Relaxed structures: Co2ZnSi

In Co2ZnSi, a fraction x of the Zn atoms was replaced by Cd. Every composition used one cell of 12 atoms with 3 of these sites, and the atoms and the lattice relaxed.

Co2ZnSi (Cmmm), relaxed in r2SCAN (our DFT code):
{"group": "Cmmm", "cell": {"a": 3.821, "b": 3.824, "c": 5.92}, "sites": [["Co", "4k", 0, 0, 0.277], ["Si", "2c", 0, 0.5, 0.5], ["Zn", "2b", 0, 0.5, 0]]}

Co2ZnSi (started in Cmmm), relaxed in PBEsol (our DFT code) (doubtful: it relaxed to a cell whose proportions differ from the given one's by over 8%):
{"group": "P4/mmm", "cell": {"a": 2.692, "c": 5.954}, "sites": [["Co", "2g", 0, 0, 0.2767], ["Si", "1d", 0.5, 0.5, 0.5], ["Zn", "1c", 0.5, 0.5, 0]]}

Co2ZnSi (started in Cmmm), relaxed in LDA (GPAW):
{"group": "P4/mmm", "cell": {"a": 2.683, "c": 5.839}, "sites": [["Co", "2g", 0, 0, 0.2737], ["Si", "1d", 0.5, 0.5, 0.5], ["Zn", "1c", 0.5, 0.5, 0]]}

Co2ZnSi (Cmmm), relaxed in TM (VASP):
{"group": "Cmmm", "cell": {"a": 3.829, "b": 3.831, "c": 5.878}, "sites": [["Co", "4k", 0, 0, 0.2749], ["Si", "2c", 0, 0.5, 0.5], ["Zn", "2b", 0, 0.5, 0]]}

Co2ZnSi (Cmmm), relaxed in r2SCAN+rVV10 (our DFT code):
{"group": "Cmmm", "cell": {"a": 3.817, "b": 3.82, "c": 5.879}, "sites": [["Co", "4k", 0, 0, 0.2759], ["Si", "2c", 0, 0.5, 0.5], ["Zn", "2b", 0, 0.5, 0]]}

Co2ZnSi (Cmmm), relaxed in HSE12 (our DFT code):
{"group": "Cmmm", "cell": {"a": 3.848, "b": 3.857, "c": 5.751}, "sites": [["Co", "4k", 0, 0, 0.279], ["Si", "2c", 0, 0.5, 0.5], ["Zn", "2b", 0, 0.5, 0]]}

Co2ZnSi (Cmmm), relaxed in HSE06 (our DFT code):
{"group": "Cmmm", "cell": {"a": 3.859, "b": 3.862, "c": 5.777}, "sites": [["Co", "4k", 0, 0, 0.2787], ["Si", "2c", 0, 0.5, 0.5], ["Zn", "2b", 0, 0.5, 0]]}

Co6Zn2CdSi3 (Cmmm), relaxed in LDA (GPAW):
{"group": "Cmmm", "cell": {"a": 3.776, "b": 11.342, "c": 6.176}, "sites": [["Cd", "2b", 0, 0.5, 0], ["Co", "4k", 0, 0, 0.2882], ["Co", "8n", 0, 0.3313, 0.2845], ["Si", "2c", 0, 0.5, 0.5], ["Si", "4j", 0, 0.1667, 0.5], ["Zn", "4i", 0, 0.1714, 0]]}

Co6Zn2CdSi3 (Cmmm), relaxed in TM (VASP):
{"group": "Cmmm", "cell": {"a": 3.812, "b": 11.443, "c": 6.237}, "sites": [["Cd", "2b", 0, 0.5, 0], ["Co", "4k", 0, 0, 0.2897], ["Co", "8n", 0, 0.3313, 0.2863], ["Si", "2c", 0, 0.5, 0.5], ["Si", "4j", 0, 0.1666, 0.5], ["Zn", "4i", 0, 0.1722, 0]]}

Co6Zn2CdSi3 (Cmmm), relaxed in r2SCAN+rVV10 (our DFT code):
{"group": "Cmmm", "cell": {"a": 3.803, "b": 11.418, "c": 6.228}, "sites": [["Cd", "2b", 0, 0.5, 0], ["Co", "4k", 0, 0, 0.2907], ["Co", "8n", 0, 0.3314, 0.2873], ["Si", "2c", 0, 0.5, 0.5], ["Si", "4j", 0, 0.1667, 0.5], ["Zn", "4i", 0, 0.1719, 0]]}

Co6Zn2CdSi3 (Cmmm), relaxed in HSE12 (our DFT code):
{"group": "Cmmm", "cell": {"a": 3.816, "b": 11.467, "c": 6.18}, "sites": [["Cd", "2b", 0, 0.5, 0], ["Co", "4k", 0, 0, 0.2962], ["Co", "8n", 0, 0.3317, 0.2936], ["Si", "2c", 0, 0.5, 0.5], ["Si", "4j", 0, 0.1666, 0.5], ["Zn", "4i", 0, 0.1717, 0]]}

Co6Zn2CdSi3 (Cmmm), relaxed in HSE06 (our DFT code):
{"group": "Cmmm", "cell": {"a": 3.816, "b": 11.467, "c": 6.226}, "sites": [["Cd", "2b", 0, 0.5, 0], ["Co", "4k", 0, 0, 0.2958], ["Co", "8n", 0, 0.3317, 0.293], ["Si", "2c", 0, 0.5, 0.5], ["Si", "4j", 0, 0.1667, 0.5], ["Zn", "4i", 0, 0.1719, 0]]}

Co6ZnCd2Si3 (Cmmm), relaxed in PBEsol (our DFT code) (doubtful: it relaxed to a cell whose proportions differ from the given one's by over 8%):
{"group": "Cmmm", "cell": {"a": 3.832, "b": 11.505, "c": 6.412}, "sites": [["Cd", "4i", 0, 0.3378, 0], ["Co", "4l", 0, 0.5, 0.2946], ["Co", "8n", 0, 0.1652, 0.2956], ["Si", "2d", 0, 0, 0.5], ["Si", "4j", 0, 0.3331, 0.5], ["Zn", "2a", 0, 0, 0]]}

Co6ZnCd2Si3 (Cmmm), relaxed in r2SCAN+rVV10 (our DFT code):
{"group": "Cmmm", "cell": {"a": 3.831, "b": 11.492, "c": 6.406}, "sites": [["Cd", "4i", 0, 0.3379, 0], ["Co", "4l", 0, 0.5, 0.2957], ["Co", "8n", 0, 0.1652, 0.2966], ["Si", "2d", 0, 0, 0.5], ["Si", "4j", 0, 0.3331, 0.5], ["Zn", "2a", 0, 0, 0]]}

Co6ZnCd2Si3 (Cmmm), relaxed in HSE12 (our DFT code):
{"group": "Cmmm", "cell": {"a": 3.832, "b": 11.498, "c": 6.405}, "sites": [["Cd", "4i", 0, 0.3381, 0], ["Co", "4l", 0, 0.5, 0.3025], ["Co", "8n", 0, 0.1655, 0.3032], ["Si", "2d", 0, 0, 0.5], ["Si", "4j", 0, 0.3332, 0.5], ["Zn", "2a", 0, 0, 0]]}

Co2CdSi (Cmmm), relaxed in r2SCAN (our DFT code):
{"group": "Cmmm", "cell": {"a": 3.877, "b": 3.881, "c": 6.564}, "sites": [["Cd", "2b", 0, 0.5, 0], ["Co", "4k", 0, 0, 0.3035], ["Si", "2c", 0, 0.5, 0.5]]}

Co2CdSi (started in Cmmm), relaxed in PBEsol (our DFT code) (doubtful: it relaxed to a cell whose proportions differ from the given one's by over 8%):
{"group": "P4/mmm", "cell": {"a": 2.738, "c": 6.518}, "sites": [["Cd", "1c", 0.5, 0.5, 0], ["Co", "2g", 0, 0, 0.301], ["Si", "1d", 0.5, 0.5, 0.5]]}

Co2CdSi (Cmmm), relaxed in r2SCAN+rVV10 (our DFT code):
{"group": "Cmmm", "cell": {"a": 3.866, "b": 3.87, "c": 6.529}, "sites": [["Cd", "2b", 0, 0.5, 0], ["Co", "4k", 0, 0, 0.3024], ["Si", "2c", 0, 0.5, 0.5]]}

Co2CdSi (Cmmm), relaxed in HSE12 (our DFT code):
{"group": "Cmmm", "cell": {"a": 3.864, "b": 3.866, "c": 6.538}, "sites": [["Cd", "2b", 0, 0.5, 0], ["Co", "4k", 0, 0, 0.3086], ["Si", "2c", 0, 0.5, 0.5]]}
